Relaxed structures from a DFT study of As on N's site in BN (P63/mmc)

They can include metastable forms and reference structures, such as a clean host or a free molecule. Learned potentials proposed many of the starting structures, and made any amorphous part.

A periodic cell (AsB48N47), relaxed in HSE06:
96
Lattice="3.7508 -6.4965 6.5286 -7.5016 0 6.5286 -5.001 -8.662 0" pbc="T T T"
B -3.749 -9.384 1.595
N -6.252 -7.939 1.571
N -3.749 -7.94 1.583
B -5 -7.217 1.574
B -2.497 -7.22 1.62
N -5.001 -5.773 1.58
N -2.497 -5.776 1.602
B -3.749 -5.053 1.586
B -1.244 -5.056 1.641
N -3.751 -3.609 1.585
N -1.247 -3.612 1.598
B -2.499 -2.889 1.579
B 0.003 -2.889 1.616
N -2.502 -1.444 1.573
N 0.001 -1.445 1.582
B -1.25 -0.721 1.572
B -7.522 -10.122 4.685
B -4.996 -10.118 4.731
N -6.275 -9.422 4.669
N -3.711 -9.436 4.702
B -8.797 -7.942 4.749
N -7.563 -7.217 4.705
N -2.435 -7.225 4.723
N -6.283 -4.999 4.728
N -3.73 -5.012 4.697
B -3.747 -3.583 4.703
N -2.498 -2.888 4.709
N -4.997 -11.555 4.792
B -2.467 -10.143 4.766
N -8.767 -9.385 4.753
N -1.229 -9.396 4.823
B -1.201 -7.949 4.794
B -7.518 -5.765 4.777
B -2.487 -5.772 4.757
N -1.244 -5.052 4.815
B -6.272 -3.569 4.781
B -1.248 -3.61 4.773
N -5.006 -2.873 4.773
B -5.01 -1.437 4.825
B -3.746 -12.276 4.864
N -2.487 -11.572 4.85
B -6.407 -8.025 4.918
B -3.591 -8.034 4.933
N 0.025 -7.217 4.901
B 0.006 -5.775 4.892
B -5.006 -5.6 4.938
N 1.249 -5.051 4.94
As -5.003 -7.229 5.927
B -3.752 -13.713 8.117
N -3.753 -12.268 8.137
B -2.501 -11.547 8.146
B -0.003 -7.218 8.136
N -0.004 -5.774 8.132
N -6.252 -12.27 8.177
B -7.501 -11.549 8.207
B -5.002 -11.544 8.188
N -10 -10.107 8.15
N -7.499 -10.105 8.233
N -2.502 -10.103 8.204
B -8.749 -9.384 8.199
B -1.251 -9.383 8.172
N -8.747 -7.94 8.213
N -1.253 -7.939 8.2
B -1.254 -5.054 8.187
N -6.249 -3.612 8.219
N -3.75 -3.611 8.238
B -4.999 -2.888 8.203
N -5.001 -10.101 8.287
B -3.747 -9.381 8.346
B -7.499 -7.223 8.347
B -2.5 -7.222 8.345
N -7.496 -5.778 8.281
N -2.504 -5.776 8.288
B -6.253 -9.381 8.356
B -6.246 -5.052 8.351
B -3.753 -5.051 8.359
N -6.261 -7.947 8.521
N -3.738 -7.947 8.516
B -5 -7.219 8.512
N -5 -5.762 8.522
N -6.276 -13.713 11.381
B -8.743 -12.283 11.444
B -6.256 -12.272 11.408
N -7.499 -11.553 11.441
N -5.008 -11.545 11.385
B -7.49 -10.112 11.43
B -5.002 -10.101 11.437
N -3.763 -9.363 11.425
B -7.514 -14.439 11.453
N -8.755 -13.719 11.495
N -6.246 -9.384 11.476
B -6.237 -7.941 11.482
B -3.754 -7.927 11.476
N -4.998 -7.211 11.524
N -2.504 -7.214 11.454
B -5.004 -5.772 11.501

A periodic cell (AsB48N47), relaxed in DD-RSH-CAM:
96
Lattice="3.7508 -6.4965 6.5286 -7.5016 0 6.5286 -5.001 -8.662 0" pbc="T T T"
B -3.749 -9.384 1.608
N -6.252 -7.939 1.582
N -3.749 -7.94 1.595
B -5 -7.218 1.583
B -2.498 -7.22 1.631
N -5.001 -5.775 1.591
N -2.498 -5.776 1.613
B -3.75 -5.054 1.599
B -1.246 -5.056 1.649
N -3.751 -3.609 1.598
N -1.248 -3.612 1.61
B -2.5 -2.888 1.591
B 0.002 -2.889 1.626
N -2.502 -1.444 1.585
N 0.001 -1.445 1.593
B -1.25 -0.722 1.583
B -7.525 -10.125 4.696
B -4.996 -10.119 4.738
N -6.28 -9.427 4.68
N -3.707 -9.44 4.711
N -7.566 -7.219 4.714
N -2.432 -7.227 4.729
N -6.284 -4.995 4.732
N -3.73 -5.007 4.704
B -3.747 -3.579 4.711
N -2.499 -2.888 4.722
N -4.997 -11.555 4.795
N -2.484 -11.574 4.849
B -2.464 -10.146 4.77
N -8.768 -9.384 4.759
N -1.226 -9.397 4.822
B -8.8 -7.94 4.753
B -1.199 -7.95 4.792
B -7.519 -5.765 4.779
B -2.488 -5.772 4.759
N -1.245 -5.052 4.812
B -6.275 -3.566 4.778
B -1.248 -3.61 4.776
N -5.009 -2.872 4.775
B -5.01 -1.437 4.821
B -3.745 -12.276 4.858
B -6.411 -8.029 4.914
B -3.586 -8.038 4.928
N 0.027 -7.219 4.887
B 0.006 -5.776 4.879
B -5.006 -5.592 4.933
N 1.247 -5.05 4.923
As -4.995 -7.214 5.891
B -3.752 -13.714 8.13
N -3.753 -12.269 8.148
B -0.002 -7.218 8.147
N -0.004 -5.774 8.144
N -6.252 -12.27 8.189
B -7.501 -11.549 8.218
B -5.001 -11.545 8.197
B -2.501 -11.548 8.157
N -10 -10.106 8.164
N -7.5 -10.105 8.241
N -2.501 -10.104 8.209
B -8.75 -9.384 8.21
B -1.25 -9.383 8.182
N -8.749 -7.941 8.22
N -1.252 -7.94 8.206
B -1.254 -5.053 8.196
N -6.25 -3.61 8.223
N -3.75 -3.609 8.244
B -5 -2.887 8.213
N -5 -10.101 8.286
B -3.746 -9.382 8.339
B -7.5 -7.222 8.341
B -2.5 -7.222 8.338
N -7.497 -5.777 8.278
N -2.504 -5.776 8.286
B -6.247 -5.051 8.344
B -6.253 -9.382 8.351
B -3.753 -5.051 8.353
N -6.261 -7.946 8.498
N -3.739 -7.946 8.493
B -4.999 -7.218 8.482
N -5.001 -5.762 8.499
B -7.516 -14.439 11.441
N -6.278 -13.714 11.378
B -8.742 -12.286 11.435
B -6.256 -12.273 11.402
N -7.498 -11.555 11.433
N -5.008 -11.545 11.381
B -7.488 -10.114 11.421
B -5.003 -10.1 11.425
N -3.765 -9.361 11.412
N -2.504 -7.214 11.438
N -8.756 -13.721 11.478
N -6.246 -9.383 11.46
B -6.234 -7.939 11.461
B -3.756 -7.925 11.455
N -4.998 -7.209 11.5
B -5.007 -5.77 11.478

A periodic cell (AsB48N47, charge -1, atomic moments summing to 0.5 μB), relaxed in r2SCAN+rVV10:
96
Lattice="3.7508 -6.4965 6.5286 -7.5016 0 6.5286 -5.001 -8.662 0" pbc="T T T"
N -3.723 -7.957 1.256
B -5.001 -7.217 1.439
B -3.76 -5.049 1.419
B -1.259 -0.714 1.417
N -2.507 -5.779 1.515
N -3.751 -3.606 1.545
N -2.504 -1.444 1.542
N -0.001 -1.437 1.511
B -1.26 -5.056 1.629
N -1.253 -3.608 1.633
B -2.503 -2.885 1.583
B -0.003 -2.877 1.627
As -5.004 -7.208 3.691
B -6.351 -7.994 4.848
B -3.653 -7.999 4.835
B -3.751 -12.278 4.906
N -2.497 -11.565 4.887
N 0.014 -7.22 4.949
B 0.004 -5.776 4.937
B -5.006 -5.665 4.867
N 1.249 -5.056 4.853
N -4.999 -11.561 4.995
B -5 -10.119 5.048
B -2.491 -10.13 4.99
N -8.76 -9.387 5.032
N -1.242 -9.392 4.956
B -8.776 -7.939 5.028
B -1.228 -7.944 5.024
N -1.241 -5.055 5.023
B -1.247 -3.615 5.045
B -5.004 -1.445 4.979
B -7.507 -10.118 5.11
N -6.262 -9.412 5.113
N -3.733 -9.423 5.063
N -7.543 -7.214 5.094
N -2.462 -7.221 5.093
B -7.518 -5.769 5.05
B -2.491 -5.776 5.083
N -6.279 -5.024 5.118
N -3.734 -5.035 5.144
B -6.267 -3.594 5.065
B -3.746 -3.604 5.13
N -5.004 -2.883 5.055
N -2.498 -2.892 5.114
N -2.525 -14.452 7.764
N -1.249 -12.241 7.766
B -3.748 -13.726 7.954
N -3.742 -12.276 8.046
B -2.489 -11.544 7.956
B -11.243 -9.378 7.973
B -10.002 -7.23 7.975
N -9.999 -10.108 8.129
N -2.499 -10.103 8.101
B -1.25 -9.382 8.116
N -8.75 -7.943 8.131
B -0.001 -7.219 8.114
N -0.002 -5.776 8.097
N -6.245 -12.273 8.222
B -7.497 -11.551 8.245
B -4.988 -11.556 8.174
N -7.5 -10.108 8.239
N -4.996 -10.11 8.222
B -8.75 -9.385 8.167
B -6.247 -9.386 8.238
B -3.747 -9.384 8.188
N -3.751 -7.941 8.241
N -1.25 -7.94 8.18
B -7.503 -7.22 8.204
B -5.002 -7.218 8.242
B -2.501 -7.219 8.217
N -7.508 -5.775 8.224
N -2.5 -5.775 8.242
B -6.256 -5.051 8.239
B -1.247 -5.055 8.194
N -6.255 -3.605 8.22
B -5.002 -2.885 8.209
N -6.252 -7.942 8.253
N -5.004 -5.773 8.262
B -3.753 -5.054 8.253
N -3.75 -3.609 8.252
N -8.754 -13.721 11.327
B -7.509 -14.44 11.386
N -6.265 -13.715 11.433
B -8.751 -12.281 11.374
B -6.257 -12.271 11.424
N -7.503 -11.551 11.371
B -7.501 -10.109 11.417
N -6.252 -9.383 11.414
B -6.245 -7.941 11.412
B -3.753 -7.937 11.405
N -5 -7.219 11.359
N -2.502 -7.222 11.401
B -5.002 -5.776 11.358
N -5.014 -11.544 11.491
B -5.007 -10.104 11.459
N -3.761 -9.374 11.489
